Computed properties of Sc4ZrAg5 (P4/mmm)

The starting structure is a calculated one from the Alexandria database (agm006040415).

r2SCAN: meta-GGA DFT (our DFT code), gave the structure
HSE06: hybrid DFT (our DFT code), at the r2SCAN geometry
PBEsol: plane-wave DFT (our DFT code), relaxed for itself
PET-OMat-S: machine-learned potential, relaxed for itself

Computing times, on virtual CPUs of a shared AMD EPYC server
Method | k-points | One run
r2SCAN (our DFT code) | 10×10×2 | 93 s on 1 CPU
r2SCAN (VASP) | 10×10×2 | not given
PBEsol (our DFT code) | 10×10×2 | 45 s on 1 CPU
v2-sregTM (VASP) | 10×10×2 | not given
r2SCAN+D3(BJ)-ATM (our DFT code) | 10×10×2 | 56 s on 1 CPU
HSE06 (our DFT code) | 10×10×2 | 57 s on 8 CPUs
PET-OMat-S | n/a | under 1 s on 1 CPU
One run is the wall time to compute the 10-atom cell from scratch, at fixed geometry with those k-points, plus any analysis of its bands, orbitals and charges, which differs between methods.

HSE06 tends to make a metal's bands too wide and its moments too large, so a GGA is often nearer to measurement. The density of states is a broadened average over interpolated bands, and can be 20% or more from the value at the Fermi level itself.

The crystal is tetragonal (P4/mmm). Its primitive cell in fractional coordinates:
a, b, c = 3.371, 3.371, 17.555 Å; α, β, γ = 90°, 90°, 90°
Sc 0 0 0.2019
Sc 0 0 0.7981
Sc 0 0 0.4007
Sc 0 0 0.5993
Zr 0 0 0
Ag 0.5 0.5 0.5
Ag 0.5 0.5 0.1049
Ag 0.5 0.5 0.8951
Ag 0.5 0.5 0.301
Ag 0.5 0.5 0.699

Property | Method and value
Formation energy (eV/atom) | r2SCAN gives −0.212, PBEsol gives −0.242, PET-OMat-S gives −0.224
Volume per atom (Å³) | r2SCAN gives 19.94, PBEsol gives 19.35, PET-OMat-S gives 20.32
Bulk modulus (GPa) | PBEsol gives 97, PET-OMat-S gives 82
Density of states at E_F (states/eV per atom) | r2SCAN gives 0.89, HSE06 gives 0.68, PBEsol gives 0.97
Highest phonon at Γ (cm⁻¹) | PBEsol gives 221, PET-OMat-S gives 197

It has no band gap in r2SCAN, and the states at the Fermi level are mainly Sc d and Zr d. It has none in HSE06 either.

At 0 K, PBEsol finds no imaginary vibration at the zone centre.